Relaxed structures: BaPbTi2O6

A uniaxial stress strained BaPbTi2O6 along [001]. Positive strain is tensile. Indices refer to the conventional cell of the ordered crystal (Pmm2). On the tetragonal axes of the simpler crystal in which Ba and Pb aren't told apart, [001] is of the type <001>. The atoms and the rest of the lattice relaxed, so that the only stress is the imposed one.

BaPbTi2O6 (Pmm2), -2% uniaxial strain along [001], relaxed in PBEsol (Quantum ESPRESSO):
{"group": "Pmm2", "cell": {"a": 3.945, "b": 7.876, "c": 4.021}, "sites": [["Ba", "1a", 0, 0, 0.9547], ["O", "1c", 0.5, 0, 0.4707], ["O", "1d", 0.5, 0.5, 0.4967], ["O", "2g", 0, 0.2536, 0.4824], ["O", "2h", 0.5, 0.2516, 0.9834], ["Pb", "1b", 0, 0.5, 0.8955], ["Ti", "2h", 0.5, 0.2525, 0.4351]]}

BaPbTi2O6 (Pmm2), -1% uniaxial strain along [001], relaxed in PBEsol (Quantum ESPRESSO):
{"group": "Pmm2", "cell": {"a": 3.936, "b": 7.859, "c": 4.062}, "sites": [["Ba", "1a", 0, 0, 0.9527], ["O", "1c", 0.5, 0, 0.4713], ["O", "1d", 0.5, 0.5, 0.4994], ["O", "2g", 0, 0.2534, 0.4842], ["O", "2h", 0.5, 0.2515, 0.9868], ["Pb", "1b", 0, 0.5, 0.8903], ["Ti", "2h", 0.5, 0.2523, 0.432]]}

BaPbTi2O6 (Pmm2), +1% uniaxial strain along [001], relaxed in PBEsol (Quantum ESPRESSO):
{"group": "Pmm2", "cell": {"a": 3.919, "b": 7.827, "c": 4.144}, "sites": [["Ba", "1a", 0, 0, 0.9484], ["O", "1c", 0.5, 0, 0.4721], ["O", "1d", 0.5, 0.5, 0.5039], ["O", "2g", 0, 0.253, 0.4872], ["O", "2h", 0.5, 0.2515, 0.9933], ["Pb", "1b", 0, 0.5, 0.881], ["Ti", "2h", 0.5, 0.2521, 0.4265]]}

BaPbTi2O6 (Pmm2), +2% uniaxial strain along [001], relaxed in PBEsol (Quantum ESPRESSO):
{"group": "Pmm2", "cell": {"a": 3.912, "b": 7.812, "c": 4.185}, "sites": [["Ba", "1a", 0, 0, 0.946], ["O", "1c", 0.5, 0, 0.4726], ["O", "1d", 0.5, 0.5, 0.5059], ["O", "2g", 0, 0.2529, 0.4887], ["O", "2h", 0.5, 0.2514, 0.9965], ["Pb", "1b", 0, 0.5, 0.8767], ["Ti", "2h", 0.5, 0.252, 0.424]]}

BaPbTi2O6 (Pmm2), +2% uniaxial strain along [001], other dimensions held, relaxed in PBEsol (Quantum ESPRESSO):
{"group": "Pmm2", "cell": {"a": 3.928, "b": 7.843, "c": 4.185}, "sites": [["Ba", "1a", 0, 0, 0.9461], ["O", "1c", 0.5, 0, 0.4729], ["O", "1d", 0.5, 0.5, 0.5059], ["O", "2g", 0, 0.253, 0.4889], ["O", "2h", 0.5, 0.2509, 0.9974], ["Pb", "1b", 0, 0.5, 0.8735], ["Ti", "2h", 0.5, 0.2518, 0.4242]]}
